Computed properties of Zr4I4BrCl3 (P1)

This crystal was built from ZrICl (C2/m) by rearranging the Cl and I atoms into a pattern of space group Cm, then replacing 25% of the Cl by Br in an ordered pattern.

We optimised the atoms and lattice with plane-wave r2SCAN+D3(BJ). For comparison we relaxed it with the hybrid HSE06+D3(BJ) and rVV10.

Computing times, on virtual CPUs of a shared AMD EPYC server
Method | k-points | One run
r2SCAN+D3(BJ) | 4×4×3 | 2.7 min on 1 CPU
rVV10 | 4×4×3 | 82 s on 1 CPU
r2SCAN+D3(BJ)-ATM | 4×4×3 | 1.7 min on 1 CPU
HSE06+D3(BJ) | 2×2×2 | 77 s on 1 CPU
One run is the wall time to compute the 12-atom cell from scratch, at fixed geometry with those k-points, plus any analysis of its bands, orbitals and charges, which differs between methods. Semilocal runs correct the energies, forces and stresses of HSE06+D3(BJ) for a coarse k-mesh, and a single run's time leaves them out.

Spin-orbit coupling is left out of the properties listed below, though the crystal holds I. The formation energy's elemental references include the Br2 molecule and the I2 molecule. HSE06+D3(BJ): In tests on layered crystals, this functional made a layer's own lattice about 1% too small, and put the layers about 3% too close. The HSE06+D3(BJ) k-mesh is coarse, which can put its gap about 0.05 eV off.

Property | Method and value
Band gap (eV) | r2SCAN+D3(BJ) gives 0.40, HSE06+D3(BJ) gives 0.75, rVV10 gives 0.30
Formation energy (eV/atom) | r2SCAN+D3(BJ) gives −1.567, HSE06+D3(BJ) gives −1.559, rVV10 gives −1.453
Volume per atom (Å³) | r2SCAN+D3(BJ) gives 28.81, HSE06+D3(BJ) gives 26.77, rVV10 gives 29.21
Bulk modulus (GPa) | r2SCAN+D3(BJ) gives 25, rVV10 gives 27

In r2SCAN+D3(BJ) the gap is indirect; the valence edge is mainly Zr d; the conduction edge is mainly Zr d.

At 0 K, rVV10 finds no imaginary vibration at the zone centre.

The crystal is triclinic (P1). Its primitive cell in extended XYZ format, in Å:
12
Lattice="-0.0003 7.1632 -0.0001 -1.08 -3.5815 6.4236 7.4109 -1.7908 0.6025" pbc="T T T"
Br 1.241 -3.582 5.98
Cl 1.444 0 6.003
Cl 4.867 3.582 4.356
Cl 4.885 0 4.365
I 5.407 1.789 1.099
I 5.406 5.375 1.099
I 1.045 1.792 2.602
I 1.044 5.371 2.602
Zr 3.335 3.582 2.259
Zr 3.335 0 2.274
Zr 2.988 1.783 4.759
Zr 2.988 -1.783 4.759